Relaxed structures: In6GaPAs6

In In6GaPAs6, one In atom in 12 (site 4 of 6) was replaced by Mg or Sn. All runs used one cell of 28 atoms, in which the atoms and the lattice relaxed.

In6GaPAs6 (Imm2), relaxed in r2SCAN+D3(BJ):
{"group": "Imm2", "cell": {"a": 4.229, "b": 4.23, "c": 42.022}, "sites": [["As", "2a", 0, 0, 0.0056], ["As", "2a", 0, 0, 0.2846], ["As", "2a", 0, 0, 0.4318], ["As", "2a", 0, 0, 0.5686], ["As", "2a", 0, 0, 0.7111], ["As", "2a", 0, 0, 0.8582], ["Ga", "2b", 0, 0.5, 0.5371], ["In", "2b", 0, 0.5, 0.1056], ["In", "2b", 0, 0.5, 0.2478], ["In", "2b", 0, 0.5, 0.395], ["In", "2b", 0, 0.5, 0.6744], ["In", "2b", 0, 0.5, 0.8214], ["In", "2b", 0, 0.5, 0.9686], ["P", "2a", 0, 0, 0.14]]}

Mg substituting for In (site 4 of 6) in In6GaPAs6 (Imm2), 1 in 12, spin-polarized, relaxed in r2SCAN:
28
Lattice="-4.2393 4.2332 0 4.2226 4.2165 0 2.1196 -2.1166 -21.2234" pbc="T T T"
In 2.115 -0.004 -19.883
In 2.107 4.221 -19.87
As 0.006 0 -18.327
As -0.015 4.225 -18.327
In -0.004 2.112 -16.731
In 4.227 2.104 -16.73
As -2.119 2.142 -15.193
As 2.111 2.083 -15.193
Mg 2.115 -0.004 -13.642
In 2.107 4.221 -13.636
As 0.029 0.001 -12.099
As -0.037 4.224 -12.099
In -0.004 2.112 -10.552
In -0.013 6.337 -10.552
As -2.12 2.123 -8.966
As 2.111 2.102 -8.966
In -2.124 4.229 -7.406
In 2.107 4.221 -7.419
P -0.005 4.225 -5.942
P 4.22 4.216 -5.942
In -0.004 2.112 -4.487
In -0.013 6.337 -4.485
As -2.119 2.117 -2.916
As 2.11 2.108 -2.916
Ga -2.124 4.229 -1.575
Ga 2.107 4.221 -1.576
As -0.008 4.228 -0.236
As 4.222 4.213 -0.236

Mg substituting for In (site 4 of 6) in In6GaPAs6 (Imm2), 1 in 12, spin-polarized, relaxed in PBEsol:
28
Lattice="-4.228 4.2232 0 4.2068 4.2021 0 2.114 -2.1116 -21.1277" pbc="T T T"
In 2.109 -0.005 -19.795
In 2.098 4.207 -19.779
As 0.007 0 -18.242
As -0.018 4.213 -18.242
In -0.005 2.106 -16.656
In 4.212 2.096 -16.655
As -2.113 2.135 -15.123
As 2.102 2.077 -15.123
Mg 2.109 -0.005 -13.58
In 2.098 4.207 -13.574
As 0.027 0.001 -12.042
As -0.038 4.212 -12.042
In -0.005 2.106 -10.502
In -0.016 6.319 -10.503
As -2.114 2.119 -8.925
As 2.104 2.094 -8.925
In -2.119 4.218 -7.369
In 2.098 4.207 -7.384
P -0.007 4.213 -5.917
P 4.203 4.202 -5.917
In -0.005 2.106 -4.472
In -0.016 6.319 -4.471
As -2.113 2.112 -2.907
As 2.102 2.1 -2.907
Ga -2.119 4.218 -1.57
Ga 2.098 4.207 -1.571
As -0.01 4.216 -0.235
As 4.207 4.198 -0.235

Mg substituting for In (site 4 of 6) in In6GaPAs6 (Imm2), 1 in 12, spin-polarized, relaxed in r2SCAN+D3(BJ):
28
Lattice="-4.2178 4.2105 0 4.2012 4.1939 0 2.1089 -2.1052 -21.1328" pbc="T T T"
In 2.105 -0.004 -19.8
In 2.096 4.198 -19.786
As 0.006 0 -18.25
As -0.014 4.202 -18.25
In -0.004 2.101 -16.66
In 4.205 2.093 -16.659
As -2.108 2.132 -15.127
As 2.1 2.07 -15.127
Mg 2.105 -0.004 -13.584
In 2.096 4.198 -13.577
As 0.031 0.001 -12.05
As -0.039 4.202 -12.05
In -0.004 2.101 -10.507
In -0.012 6.303 -10.507
As -2.109 2.111 -8.928
As 2.101 2.091 -8.928
In -2.113 4.206 -7.373
In 2.096 4.198 -7.386
P -0.005 4.203 -5.916
P 4.198 4.193 -5.916
In -0.004 2.101 -4.467
In -0.012 6.303 -4.465
As -2.108 2.106 -2.902
As 2.1 2.096 -2.902
Ga -2.113 4.206 -1.568
Ga 2.096 4.198 -1.569
As -0.008 4.205 -0.237
As 4.201 4.191 -0.237

Sn substituting for In (site 4 of 6) in In6GaPAs6 (Imm2), 1 in 12, relaxed in r2SCAN:
28
Lattice="-4.2636 4.268 0 4.2632 4.2676 0 2.1318 -2.134 -21.2074" pbc="T T T"
In 2.132 0 -19.914
In 2.132 4.268 -19.899
As 0.006 -0.001 -18.344
As -0.006 4.269 -18.344
In 0 2.134 -16.805
In 4.263 2.134 -16.803
As 2.13 2.165 -15.227
As 2.133 6.371 -15.227
Sn 2.132 0 -13.639
In 2.132 4.268 -13.633
As 0.025 4.267 -12.039
As 4.238 4.268 -12.039
In 0 2.134 -10.464
In 0 6.402 -10.465
As -2.133 2.139 -8.924
As 2.133 2.129 -8.924
In -2.132 4.268 -7.359
In 2.132 4.268 -7.372
P 0.003 4.268 -5.922
P 4.26 4.267 -5.922
In 0 2.134 -4.468
In 0 6.402 -4.467
As -2.131 2.134 -2.912
As 2.131 2.134 -2.912
Ga -2.132 4.268 -1.585
Ga 2.132 4.268 -1.586
As 0 4.271 -0.251
As 4.263 4.265 -0.251

Sn substituting for In (site 4 of 6) in In6GaPAs6 (Imm2), 1 in 12, relaxed in PBEsol:
28
Lattice="-4.2483 4.2525 0 4.2483 4.2525 0 2.1242 -2.1263 -21.1215" pbc="T T T"
In 2.124 0 -19.831
In 2.124 4.253 -19.82
As 0.004 -0.002 -18.268
As -0.004 4.255 -18.268
In 0 2.126 -16.737
In 4.248 2.126 -16.732
As 2.122 2.154 -15.163
As 2.126 6.351 -15.163
Sn 2.124 0 -13.581
In 2.124 4.253 -13.577
As 0.024 4.252 -11.99
As 4.225 4.253 -11.99
In 0 2.126 -10.42
In 0 6.379 -10.422
As -2.126 2.129 -8.886
As 2.126 2.123 -8.886
In -2.124 4.253 -7.328
In 2.124 4.253 -7.338
P 0.003 4.252 -5.9
P 4.246 4.253 -5.9
In 0 2.126 -4.455
In 0 6.379 -4.454
As -2.124 2.126 -2.903
As 2.124 2.126 -2.903
Ga -2.124 4.253 -1.581
Ga 2.124 4.253 -1.582
As 0 4.255 -0.25
As 4.248 4.251 -0.25

Sn substituting for In (site 4 of 6) in In6GaPAs6 (Imm2), 1 in 12, relaxed in r2SCAN+D3(BJ):
28
Lattice="-4.2425 4.2471 0 4.2422 4.2467 0 2.1213 -2.1235 -21.108" pbc="T T T"
In 2.121 0 -19.824
In 2.121 4.247 -19.807
As 0.007 -0.001 -18.26
As -0.007 4.248 -18.26
In 0 2.123 -16.728
In 4.242 2.123 -16.725
As 2.12 2.155 -15.157
As 2.122 6.339 -15.157
Sn 2.121 0 -13.575
In 2.121 4.247 -13.569
As 0.025 4.246 -11.982
As 4.217 4.247 -11.982
In 0 2.123 -10.414
In 0 6.37 -10.416
As -2.122 2.129 -8.88
As 2.122 2.118 -8.88
In -2.121 4.247 -7.322
In 2.121 4.247 -7.336
P 0.004 4.247 -5.892
P 4.238 4.246 -5.892
In 0 2.123 -4.446
In 0 6.37 -4.444
As -2.12 2.124 -2.896
As 2.12 2.123 -2.896
Ga -2.121 4.247 -1.578
Ga 2.121 4.247 -1.58
As 4.242 4.243 -0.252
As 0 4.251 -0.252
